Relaxed structures: MgTe

In MgTe, a fraction x of the Mg atoms was replaced by Ca. Every composition used one cell of 8 atoms with 4 of these sites, and the atoms and the lattice relaxed.

CaMg3Te4 (P-43m), relaxed in PBEsol (VASP):
{"group": "P-43m", "cell": {"a": 6.587}, "sites": [["Ca", "1a", 0, 0, 0], ["Mg", "3c", 0, 0.5, 0.5], ["Te", "4e", 0.2632, 0.2632, 0.7368]]}

CaMgTe2 (P-4m2), relaxed in r2SCAN (VASP):
{"group": "P-4m2", "cell": {"a": 4.728, "c": 6.95}, "sites": [["Ca", "1a", 0, 0, 0], ["Mg", "1c", 0.5, 0.5, 0.5], ["Te", "2g", 0, 0.5, 0.2777]]}

CaMgTe2 (P-4m2), relaxed in PBEsol (VASP):
{"group": "P-4m2", "cell": {"a": 4.689, "c": 6.917}, "sites": [["Ca", "1a", 0, 0, 0], ["Mg", "1c", 0.5, 0.5, 0.5], ["Te", "2g", 0, 0.5, 0.2762]]}

Ca3MgTe4 (P-43m), relaxed in PBEsol (VASP):
{"group": "P-43m", "cell": {"a": 6.871}, "sites": [["Ca", "3d", 0, 0, 0.5], ["Mg", "1b", 0.5, 0.5, 0.5], ["Te", "4e", 0.2637, 0.2637, 0.2637]]}

CaTe (F-43m), relaxed in r2SCAN (VASP):
{"group": "F-43m", "cell": {"a": 7.09}, "sites": [["Ca", "4a", 0, 0, 0], ["Te", "4d", 0.25, 0.25, 0.75]]}
